Crystal record: CuGa2Te4 (Ama2)

This crystal was derived from CuGa2Te4 (I-42m) by rearranging the Cu and Ga atoms into a pattern of space group Ama2.

Method
The geometry is from r2SCAN (our DFT code, 500 eV cutoff) under symmetry constraints. Single-point runs followed with the hybrid HSE06 (our DFT code). Values from PBEsol (our DFT code) and the machine-learned potential MACE-MPA-0 follow a separate relaxation.

Computing times, on virtual CPUs of a shared AMD EPYC server
Method | k-points | One run
r2SCAN (our DFT code) | 5×5×4 | 2.4 min on 2 CPUs
r2SCAN (VASP) | 5×5×4 | not given
PBEsol (our DFT code) | 5×5×4 | 2.1 min on 1 CPU
r2SCAN+rVV10 (our DFT code) | 5×5×4 | 70 s on 2 CPUs
HSE06 (our DFT code) | 5×5×4 | 4.2 min on 12 CPUs
HISS (our DFT code) | 5×5×4 | 2.6 min on 12 CPUs
MACE-MPA-0 | n/a | under 1 s on 1 CPU
One run is the wall time to compute the 14-atom cell from scratch, at fixed geometry with those k-points, plus any analysis of its bands, orbitals and charges, which differs between methods.

HSE06 tends to make a metal's bands too wide and its moments too large, so a GGA is often nearer to measurement. The density of states is a broadened average over interpolated bands, and can be 20% or more from the value at the Fermi level itself.

Structure
The crystal is orthorhombic (Ama2). Its primitive cell in extended XYZ format, in Å:
14
Lattice="-2.9817 2.9817 5.876 2.9817 -2.9817 5.876 5.8723 5.8723 0" pbc="T T T"
Ga 2.867 -2.867 5.868
Ga 3.051 2.821 5.868
Ga 5.895 2.913 8.758
Ga 2.959 -0.023 8.758
Cu 2.959 -0.023 2.968
Cu 5.895 2.913 2.968
Te 1.345 -1.345 4.408
Te 1.389 4.483 4.545
Te 1.601 1.532 1.416
Te 4.468 4.537 7.292
Te -1.435 1.435 4.545
Te 4.573 1.299 4.408
Te 1.335 1.405 7.292
Te 4.341 4.271 1.416

Properties
Method | Formation energy (eV/atom) | Volume per atom (Å³) | Bulk modulus (GPa) | Density of states within 0.4 eV of E_F (states/eV per atom)
r2SCAN | −0.307 | 29.40 | n/a | 0.37
HSE06 | n/a | n/a | n/a | 0.32
PBEsol | −0.202 | 28.09 | n/a | 0.35
MACE-MPA-0 | −0.280 | 30.36 | 30 | n/a

It has no band gap in r2SCAN, and the states at the Fermi level are mainly Te p. It has none in HSE06 or HISS either.

Stability
At 0 K, MACE-MPA-0 finds no imaginary vibration at the zone centre.